Relaxed structures: Co2FeGa

In Co2FeGa, a fraction x of the Co atoms was replaced by Rh. Every composition used one cell of 8 atoms with 4 of these sites, and the atoms and the lattice relaxed.

Co2FeGa (P4/mmm), spin-polarized, relaxed in LDA (VASP):
{"group": "P4/mmm", "cell": {"a": 3.89, "c": 2.864}, "sites": [["Co", "2e", 0, 0.5, 0.5], ["Fe", "1a", 0, 0, 0], ["Ga", "1c", 0.5, 0.5, 0]]}

Co2FeGa (P4/mmm), spin-polarized, relaxed in r2SCAN+rVV10 (our DFT code):
{"group": "P4/mmm", "cell": {"a": 3.975, "c": 2.877}, "sites": [["Co", "2e", 0, 0.5, 0.5], ["Fe", "1a", 0, 0, 0], ["Ga", "1c", 0.5, 0.5, 0]]}

Co2FeGa (P4/mmm), spin-polarized, relaxed in HISS (our DFT code):
{"group": "P4/mmm", "cell": {"a": 4.09, "c": 2.932}, "sites": [["Co", "2e", 0, 0.5, 0.5], ["Fe", "1a", 0, 0, 0], ["Ga", "1c", 0.5, 0.5, 0]]}

Co2FeGa (P4/mmm), spin-polarized, relaxed in HSE06 (our DFT code):
{"group": "P4/mmm", "cell": {"a": 4.075, "c": 2.915}, "sites": [["Co", "2e", 0, 0.5, 0.5], ["Fe", "1a", 0, 0, 0], ["Ga", "1c", 0.5, 0.5, 0]]}

Co3RhFe2Ga2 (Fmmm), spin-polarized, relaxed in PBEsol (our DFT code):
{"group": "Fmmm", "cell": {"a": 5.872, "b": 7.965, "c": 8.085}, "sites": [["Co", "4a", 0, 0, 0], ["Co", "8c", 0, 0.25, 0.25], ["Fe", "8d", 0.25, 0, 0.25], ["Ga", "8e", 0.25, 0.25, 0], ["Rh", "4b", 0, 0, 0.5]]}

Co3RhFe2Ga2 (Fmmm), spin-polarized, relaxed in r2SCAN+rVV10 (our DFT code):
{"group": "Fmmm", "cell": {"a": 5.837, "b": 8.051, "c": 8.174}, "sites": [["Co", "4a", 0, 0, 0], ["Co", "8c", 0, 0.25, 0.25], ["Fe", "8d", 0.25, 0, 0.25], ["Ga", "8e", 0.25, 0.25, 0], ["Rh", "4b", 0, 0, 0.5]]}

Co3RhFe2Ga2 (Fmmm), spin-polarized, relaxed in HISS (our DFT code):
{"group": "Fmmm", "cell": {"a": 5.911, "b": 8.2, "c": 8.378}, "sites": [["Co", "4a", 0, 0, 0], ["Co", "8c", 0, 0.25, 0.25], ["Fe", "8d", 0.25, 0, 0.25], ["Ga", "8e", 0.25, 0.25, 0], ["Rh", "4b", 0, 0, 0.5]]}

Co3RhFe2Ga2 (Fmmm), spin-polarized, relaxed in HSE06 (our DFT code):
{"group": "Fmmm", "cell": {"a": 5.905, "b": 8.178, "c": 8.369}, "sites": [["Co", "4a", 0, 0, 0], ["Co", "8c", 0, 0.25, 0.25], ["Fe", "8d", 0.25, 0, 0.25], ["Ga", "8e", 0.25, 0.25, 0], ["Rh", "4b", 0, 0, 0.5]]}

CoRhFeGa (Pmmm), spin-polarized, relaxed in r2SCAN (our DFT code):
{"group": "Pmmm", "cell": {"a": 2.944, "b": 4.094, "c": 4.204}, "sites": [["Co", "1f", 0.5, 0.5, 0], ["Fe", "1a", 0, 0, 0], ["Ga", "1g", 0, 0.5, 0.5], ["Rh", "1d", 0.5, 0, 0.5]]}

CoRhFeGa (Pmmm), spin-polarized, relaxed in PBEsol (our DFT code):
{"group": "Pmmm", "cell": {"a": 2.934, "b": 4.042, "c": 4.156}, "sites": [["Co", "1f", 0.5, 0.5, 0], ["Fe", "1a", 0, 0, 0], ["Ga", "1g", 0, 0.5, 0.5], ["Rh", "1d", 0.5, 0, 0.5]]}

CoRhFeGa (Pmmm), spin-polarized, relaxed in LDA (VASP):
{"group": "Pmmm", "cell": {"a": 2.905, "b": 4.005, "c": 4.101}, "sites": [["Co", "1f", 0.5, 0.5, 0], ["Fe", "1a", 0, 0, 0], ["Ga", "1g", 0, 0.5, 0.5], ["Rh", "1d", 0.5, 0, 0.5]]}

CoRhFeGa (Pmmm), spin-polarized, relaxed in TM (VASP):
{"group": "Pmmm", "cell": {"a": 2.935, "b": 4.074, "c": 4.163}, "sites": [["Co", "1f", 0.5, 0.5, 0], ["Fe", "1a", 0, 0, 0], ["Ga", "1g", 0, 0.5, 0.5], ["Rh", "1d", 0.5, 0, 0.5]]}

CoRhFeGa (Pmmm), spin-polarized, relaxed in r2SCAN+rVV10 (our DFT code):
{"group": "Pmmm", "cell": {"a": 2.937, "b": 4.08, "c": 4.187}, "sites": [["Co", "1f", 0.5, 0.5, 0], ["Fe", "1a", 0, 0, 0], ["Ga", "1g", 0, 0.5, 0.5], ["Rh", "1d", 0.5, 0, 0.5]]}

CoRhFeGa (Pmmm), spin-polarized, relaxed in HISS (our DFT code):
{"group": "Pmmm", "cell": {"a": 2.939, "b": 4.147, "c": 4.261}, "sites": [["Co", "1f", 0.5, 0.5, 0], ["Fe", "1a", 0, 0, 0], ["Ga", "1g", 0, 0.5, 0.5], ["Rh", "1d", 0.5, 0, 0.5]]}

CoRhFeGa (Pmmm), spin-polarized, relaxed in HSE06 (our DFT code):
{"group": "Pmmm", "cell": {"a": 2.945, "b": 4.131, "c": 4.253}, "sites": [["Co", "1f", 0.5, 0.5, 0], ["Fe", "1a", 0, 0, 0], ["Ga", "1g", 0, 0.5, 0.5], ["Rh", "1d", 0.5, 0, 0.5]]}

CoRh3Fe2Ga2 (Fmmm), spin-polarized, relaxed in PBEsol (our DFT code):
{"group": "Fmmm", "cell": {"a": 5.897, "b": 8.26, "c": 8.381}, "sites": [["Co", "4a", 0, 0, 0], ["Fe", "8e", 0.25, 0.25, 0], ["Ga", "8d", 0.25, 0, 0.25], ["Rh", "4b", 0, 0, 0.5], ["Rh", "8c", 0, 0.25, 0.25]]}

CoRh3Fe2Ga2 (Fmmm), spin-polarized, relaxed in r2SCAN+rVV10 (our DFT code):
{"group": "Fmmm", "cell": {"a": 5.952, "b": 8.295, "c": 8.39}, "sites": [["Co", "4a", 0, 0, 0], ["Fe", "8e", 0.25, 0.25, 0], ["Ga", "8d", 0.25, 0, 0.25], ["Rh", "4b", 0, 0, 0.5], ["Rh", "8c", 0, 0.25, 0.25]]}

CoRh3Fe2Ga2 (Fmmm), spin-polarized, relaxed in HISS (our DFT code):
{"group": "Fmmm", "cell": {"a": 5.926, "b": 8.398, "c": 8.501}, "sites": [["Co", "4a", 0, 0, 0], ["Fe", "8e", 0.25, 0.25, 0], ["Ga", "8d", 0.25, 0, 0.25], ["Rh", "4b", 0, 0, 0.5], ["Rh", "8c", 0, 0.25, 0.25]]}

CoRh3Fe2Ga2 (Fmmm), spin-polarized, relaxed in HSE06 (our DFT code):
{"group": "Fmmm", "cell": {"a": 5.944, "b": 8.4, "c": 8.497}, "sites": [["Co", "4a", 0, 0, 0], ["Fe", "8e", 0.25, 0.25, 0], ["Ga", "8d", 0.25, 0, 0.25], ["Rh", "4b", 0, 0, 0.5], ["Rh", "8c", 0, 0.25, 0.25]]}

Rh2FeGa (P4/mmm), spin-polarized, relaxed in r2SCAN (our DFT code):
{"group": "P4/mmm", "cell": {"a": 4.232, "c": 2.995}, "sites": [["Fe", "1a", 0, 0, 0], ["Ga", "1c", 0.5, 0.5, 0], ["Rh", "2e", 0, 0.5, 0.5]]}

Rh2FeGa (P4/mmm), spin-polarized, relaxed in PBEsol (our DFT code):
{"group": "P4/mmm", "cell": {"a": 4.205, "c": 2.981}, "sites": [["Fe", "1a", 0, 0, 0], ["Ga", "1c", 0.5, 0.5, 0], ["Rh", "2e", 0, 0.5, 0.5]]}

Rh2FeGa (P4/mmm), spin-polarized, relaxed in r2SCAN+rVV10 (our DFT code):
{"group": "P4/mmm", "cell": {"a": 4.218, "c": 2.985}, "sites": [["Fe", "1a", 0, 0, 0], ["Ga", "1c", 0.5, 0.5, 0], ["Rh", "2e", 0, 0.5, 0.5]]}

Rh2FeGa (P4/mmm), spin-polarized, relaxed in HISS (our DFT code):
{"group": "P4/mmm", "cell": {"a": 4.228, "c": 2.988}, "sites": [["Fe", "1a", 0, 0, 0], ["Ga", "1c", 0.5, 0.5, 0], ["Rh", "2e", 0, 0.5, 0.5]]}

Rh2FeGa (P4/mmm), spin-polarized, relaxed in HSE06 (our DFT code):
{"group": "P4/mmm", "cell": {"a": 4.24, "c": 3.0}, "sites": [["Fe", "1a", 0, 0, 0], ["Ga", "1c", 0.5, 0.5, 0], ["Rh", "2e", 0, 0.5, 0.5]]}
